Relaxed structures: Cu2In3Ga

One point defect at a time was put into Cu2In3Ga: In-on-Ga antisite; In vacancy (site 2 of 3); O interstitial. The perfect cell has 24 atoms. Its lattice was held, and the atoms relaxed.

Cu2In3Ga (P-4m2), relaxed in PBEsol:
{"group": "P-4m2", "cell": {"a": 4.352, "c": 6.122}, "sites": [["Cu", "2g", 0, 0.5, 0.2619], ["Ga", "1d", 0, 0, 0.5], ["In", "1a", 0, 0, 0], ["In", "1b", 0.5, 0.5, 0], ["In", "1c", 0.5, 0.5, 0.5]]}

A neutral In-on-Ga antisite in Cu2In3Ga (P-4m2), 24-atom cell, relaxed in r2SCAN:
{"group": "I-4m2", "cell": {"a": 8.746, "c": 12.308}, "sites": [["Cu", "8i", 0, 0.2507, 0.6195], ["Cu", "8i", 0, 0.2569, 0.121], ["Ga", "2b", 0, 0, 0.5], ["Ga", "4f", 0, 0.5, 0.5004], ["In", "2a", 0, 0, 0], ["In", "2c", 0, 0.5, 0.25], ["In", "2d", 0, 0.5, 0.75], ["In", "4e", 0, 0, 0.2526], ["In", "8g", 0.2478, 0.2478, 0.5], ["In", "8h", 0.2499, 0.2501, 0.75]]}

A neutral In-on-Ga antisite in Cu2In3Ga (P-4m2), 24-atom cell, relaxed in PBEsol:
{"group": "I-4m2", "cell": {"a": 8.703, "c": 12.244}, "sites": [["Cu", "8i", 0, 0.2507, 0.6196], ["Cu", "8i", 0, 0.2568, 0.121], ["Ga", "2b", 0, 0, 0.5], ["Ga", "4f", 0, 0.5, 0.5004], ["In", "2a", 0, 0, 0], ["In", "2c", 0, 0.5, 0.25], ["In", "2d", 0, 0.5, 0.75], ["In", "4e", 0, 0, 0.2524], ["In", "8g", 0.2479, 0.2479, 0.5], ["In", "8h", 0.2499, 0.2501, 0.75]]}

A neutral In vacancy (site 2 of 3) in Cu2In3Ga (P-4m2), 24-atom cell, relaxed in r2SCAN:
{"group": "I-4m2", "cell": {"a": 8.746, "c": 12.308}, "sites": [["Cu", "8i", 0, 0.248, 0.6313], ["Cu", "8i", 0, 0.2545, 0.1331], ["Ga", "8h", 0.2489, 0.2511, 0.75], ["In", "2b", 0, 0, 0.5], ["In", "2c", 0, 0.5, 0.25], ["In", "2d", 0, 0.5, 0.75], ["In", "4e", 0, 0, 0.2412], ["In", "4f", 0, 0.5, 0.5015], ["In", "8g", 0.2414, 0.2414, 0]]}

A neutral In vacancy (site 2 of 3) in Cu2In3Ga (P-4m2), 24-atom cell, relaxed in PBEsol:
{"group": "I-4m2", "cell": {"a": 8.703, "c": 12.244}, "sites": [["Cu", "8i", 0, 0.2478, 0.6311], ["Cu", "8i", 0, 0.2543, 0.1326], ["Ga", "8h", 0.2491, 0.2509, 0.75], ["In", "2b", 0, 0, 0.5], ["In", "2c", 0, 0.5, 0.25], ["In", "2d", 0, 0.5, 0.75], ["In", "4e", 0, 0, 0.2407], ["In", "4f", 0, 0.5, 0.5015], ["In", "8g", 0.2412, 0.2412, 0]]}

A neutral O interstitial in Cu2In3Ga (P-4m2), 24-atom cell, relaxed in r2SCAN:
25
Lattice="4.3728 4.3728 6.1538 -4.3728 4.3728 -6.1538 -4.3728 -4.3728 6.1538" pbc="T T T"
Ga -4.375 4.301 -2.898
Cu -2.216 4.266 -1.504
In -6.568 2.055 0.002
In -2.18 2.059 0.008
In -4.379 4.269 0.083
Cu -0.001 1.748 1.645
Cu -4.379 2.018 1.597
Cu -0.001 6.775 1.586
O 0.051 3.676 1.724
Ga -4.377 4.269 3.003
Ga -4.375 -0.124 3.059
In -6.528 2.031 3.093
In -2.223 2.026 3.088
Ga 0 4.703 3.253
Cu -2.172 4.291 4.431
Cu 2.173 4.297 4.442
Cu -2.164 -0.11 4.642
In -4.371 4.329 5.933
In -4.375 0.181 5.976
In -0.001 4.27 6.109
In -2.162 2.177 6.15
In 2.158 2.179 6.154
Cu -0.004 2.104 7.76
In -2.177 2.182 9.216
In 2.173 2.178 9.211

A neutral O interstitial in Cu2In3Ga (P-4m2), 24-atom cell, relaxed in PBEsol:
25
Lattice="4.3516 4.3516 6.122 -4.3516 4.3516 -6.122 -4.3516 -4.3516 6.122" pbc="T T T"
In -2.172 6.448 -3.055
Ga -4.378 4.264 -2.923
Cu -2.214 4.291 -1.519
In -6.547 2.032 -0.039
In -2.18 2.093 0.015
In -4.394 4.259 0.045
Cu -0.027 1.754 1.607
Cu -4.399 2.045 1.573
Cu -0.009 6.673 1.581
O 0.456 3.625 1.808
Ga -4.373 -0.094 3.037
In -2.229 2.025 3.049
Ga -4.383 4.262 2.991
In -6.521 -2.166 3.057
Ga -0.01 4.687 3.272
Cu -2.171 4.249 4.398
Cu 2.171 4.317 4.486
Cu -2.193 -0.118 4.573
In -4.341 4.274 5.935
In -4.364 0.092 6.005
In -2.173 2.137 6.1
In 2.144 2.158 6.122
In -0.012 4.255 6.102
Cu -0.033 2.093 7.703
In 2.131 2.143 9.141
